Tetragonal HfZr2Zn3 from first principles

The starting structure is a calculated one from the Alexandria database (agm003438239).

We optimised the atoms and lattice with plane-wave r2SCAN, keeping the symmetry. For comparison we relaxed it with the hybrid HSE06.

Computing times, on virtual CPUs of a shared AMD EPYC server
Method | k-points | One run
r2SCAN | 12×12×4 | 54 s on 1 CPU
r2SCAN+rVV10 | 12×12×4 | 35 s on 1 CPU
HSE06 | 10×10×3 | 44 s on 4 CPUs
HISS | 10×10×3 | 48 s on 4 CPUs
One run is the wall time to compute the 6-atom cell from scratch, at fixed geometry with those k-points, plus any analysis of its bands, orbitals and charges, which differs between methods.

The plasma energy is the unscreened one, from the bands' slopes on the Fermi surface, which was sampled on a fine grid of its own, and not on the k-mesh. It is not the plasmon's energy, which is shifted by transitions between bands. Among metals that have been measured, Drude fits to optical data mostly come within 10% of such values for simple and noble metals. They are up to about 40% lower for transition metals and their compounds, and lower still for strongly correlated ones. The mean over directions is a root mean square. Spin-orbit coupling can matter with Hf: in tests on metals with 5d elements, it lowered the plasma energy by 5% typically and 17% at most. The product ρλ of resistivity and mean free path follows from the Fermi surface alone, which was sampled on a fine grid of its own, and not on the k-mesh. It assumes one mean free path λ for all electrons, and gives neither ρ nor λ by itself. The smaller it is, the less resistivity a thin film's or wire's surfaces add. As a guide to real films it is rough: among metals that have been measured, fits to resistivity against thickness match it for some, and are larger for most, at times tenfold. The mean over directions is a harmonic one. Spin-orbit coupling can matter with Hf: in tests on W and Pt, it raised ρλ by 10 to 25%. HSE06 tends to make a metal's bands too wide and its moments too large, so a GGA is often nearer to measurement.

data_HfZr2Zn3
_symmetry_space_group_name_H-M 'P4/mmm'
_symmetry_Int_Tables_number 123
_cell_length_a 3.305
_cell_length_b 3.305
_cell_length_c 9.943
_cell_angle_alpha 90
_cell_angle_beta 90
_cell_angle_gamma 90
loop_
_atom_site_label
_atom_site_fract_x
_atom_site_fract_y
_atom_site_fract_z
Zn1 0.5 0.5 0.5
Zn2 0.5 0.5 0.1614
Zr1 0 0 0.332
Hf1 0 0 0

Method | Formation energy (eV/atom) | Volume per atom (Å³) | Drude plasma energy (mean over directions), in eV | Resistivity times mean free path, ρλ (mean over directions), in 10⁻¹⁶ Ω m²
r2SCAN | −0.297 | 18.10 | 1.95 | 52.2
HSE06 | −0.263 | 18.32 | n/a | n/a

It has no band gap in r2SCAN, and the states at the Fermi level are mainly Zr d and Hf d. It has none in HSE06 or HISS either. With a finer grid through the Fermi surface, r2SCAN gives a Drude plasma energy (mean over directions) of 1.90 eV.

At 0 K, r2SCAN finds no imaginary vibration in a supercell of 192 atoms.